Computed properties of C10H9IN2O (P-1)

C10H9IN2O was derived from C10H9ClN2O (P-1) by replacing Cl by I.

How was it computed?
HSE06+D3: hybrid DFT (VASP), gave the structure
r2SCAN+D3(BJ): meta-GGA DFT (our DFT code), relaxed for itself

Computing times, on virtual CPUs of a shared AMD EPYC server
Method | k-points | One run
HSE06+D3 (VASP) | 3×2×2 | not given
r2SCAN+D3(BJ) (our DFT code) | 4×3×2 | 1.9 min on 1 CPU
MS-B86bl (VASP) | 4×3×2 | not given
r2SCAN+D4 (VASP) | 4×3×2 | not given
CAM-B3LYP (our DFT code) | 2×2×1 | 1.7 min on 1 CPU
One run is the wall time to compute the 46-atom cell from scratch, at fixed geometry with those k-points, plus any analysis of its bands, orbitals and charges, which differs between methods. Semilocal runs correct the energies, forces and stresses of HSE06+D3 (VASP) for a coarse k-mesh, and a single run's time leaves them out.

Spin-orbit coupling is left out of the properties listed below, though the crystal holds I. The formation energy's elemental references include diamond-cubic C and the I2 molecule. HSE06+D3 (VASP): In tests on layered crystals, this functional mostly had a layer's own lattice within 1%, but put the layers 2 to 3% too far apart. The HSE06+D3 k-mesh is coarse, which can put its gap about 0.05 eV off.

What does the calculation predict?
Band gap (eV): HSE06+D3 gives 3.99, r2SCAN+D3(BJ) gives 3.10
Formation energy (eV/atom): r2SCAN+D3(BJ) gives −0.116
Volume per atom (Å³): HSE06+D3 gives 11.02, r2SCAN+D3(BJ) gives 10.67
Harmonic-mean electron mass (m_e): r2SCAN+D3(BJ) gives 2.590

In HSE06+D3 the gap is direct; the valence edge is mainly C p and N p; the conduction edge is mainly C p. CAM-B3LYP typically makes a semiconductor's gap 2.5 eV too wide. The hybrid CAM-B3LYP in our DFT code disagrees on the band gap, giving 6.79 eV. The machine-learned potential MACE-MPA-0+D3(BJ) has no result, as it relaxes the crystal to another structure.

What is known of its stability?
At 0 K, rVV10 in our DFT code finds no imaginary vibration at the zone centre.

Where are the atoms?
The crystal is triclinic, P-1 (No. 2), with a = 5.789 Å, b = 7.881 Å, c = 11.843 Å, α = 103.4°, β = 94.5°, γ = 103.1°. Its sites are H 2i (0.130, 0.581, 0.4554), 2i (0.855, 0.257, 0.3413), 2i (0.122, 0.981, 0.3363), 2i (0.138, 0.149, 0.5410), 2i (0.634, 0.408, 0.0799), 2i (0.984, 0.393, 0.0428), 2i (0.171, 0.256, 0.9855), 2i (0.000, 0.205, 0.0962), 2i (0.114, 0.565, 0.2737); C 2i (0.505, 0.295, 0.5570), 2i (0.295, 0.674, 0.5007), 2i (0.697, 0.233, 0.3841), 2i (0.487, 0.109, 0.3255), 2i (0.285, 0.079, 0.3814), 2i (0.294, 0.172, 0.4969), 2i (0.336, 0.418, 0.7398), 2i (0.547, 0.462, 0.1516), 2i (0.306, 0.428, 0.1557), 2i (0.105, 0.314, 0.0651); N 2i (0.482, 0.614, 0.3250), 2i (0.265, 0.515, 0.2617); O 2i (0.118, 0.351, 0.7023); I 2i (0.523, 0.033, 0.8472).